Crystal record: BaMo2F8 (Immm)

The starting structure is a calculated one from the Alexandria database (agm005856733).

Our DFT code relaxed the cell in HSE06, with our DFT code's soft PAW datasets, plane waves to 420 eV, Gaussian smearing of 0.02 eV. A copy was also relaxed with r2SCAN (our DFT code) and the machine-learned potential SevenNet-l3i5.

Computing times, on virtual CPUs of a shared AMD EPYC server
Method | k-points | One run
HSE06 (our DFT code) | 6×6×6 | 83 s on 8 CPUs
r2SCAN (our DFT code) | 6×6×6 | 2.3 min on 1 CPU
r2SCAN+D3(BJ) (our DFT code) | 6×6×6 | 66 s on 1 CPU
HSEsol (our DFT code) | 4×4×4 | 88 s on 2 CPUs
SevenNet-l3i5 | n/a | under 1 s on 1 CPU
PBEsol+DMFT (w2dynamics) | 10×10×10 | not given
One run is the wall time to compute the 11-atom cell from scratch, at fixed geometry with those k-points, plus any analysis of its bands, orbitals and charges, which differs between methods. DMFT's k-points and times are for primitive cells, which can have fewer atoms, and one run covers its bands and all the iterations of its loop.

Bulk BaMo2F8 was computed with parallel spins. At its relaxed geometry under PBEsol, the lower of two antiparallel starts ends about 65 meV per magnetic atom lower, so the moment, gap and stability given are not the ground state's.

The crystal is orthorhombic (Immm). Its primitive cell in fractional coordinates:
a, b, c = 6.689, 6.689, 4.122 Å; α, β, γ = 107.95°, 107.95°, 90.33°
F 0.6911 0.3089 0
F 0.3089 0.6911 0
F 0.3492 0.3492 0.3492
F 0.6508 0.6508 0.6508
F 0.988 0.3053 0.6467
F 0.012 0.6947 0.3533
F 0.6947 0.012 0.3533
F 0.3053 0.988 0.6467
Mo 0.6763 0.3237 0.5
Mo 0.3237 0.6763 0.5
Ba 0 0 0

Band gap (eV): HSE06 gives 3.47, r2SCAN gives 2.04
Formation energy (eV/atom): HSE06 gives −2.908, r2SCAN gives −2.997
Spin moment per atom (μB): HSE06 gives 0.55, r2SCAN gives 0.55
Volume per atom (Å³): HSE06 gives 15.08, r2SCAN gives 14.61, SevenNet-l3i5 gives 16.12
Bulk modulus (GPa): SevenNet-l3i5 gives 41

PBEsol in our DFT code disagrees on the band gap, giving 0.98 eV. Local-orbital WC in the program SIESTA disagrees on the band gap, giving 1.04 eV. Dynamical mean-field theory (PBEsol+DMFT in w2dynamics; U = 3.7 eV and J = 0.53 eV on Mo d; a static U of 12 eV on F p) describes the paramagnet at 600 K. Such results depend on U and J, and a gap is typically 0.6 eV off. The paramagnet is an insulator, whose states are 90% Mo d just below the gap and 94% just above. It has a gap of about 2.7 eV and unscreened d moments of up to 2.9 μB.

At 0 K, PBEsol in our DFT code finds no imaginary vibration at the zone centre, though SevenNet-l3i5 finds it unstable, with imaginary vibration in a supercell of 22 atoms (down to 29i cm⁻¹).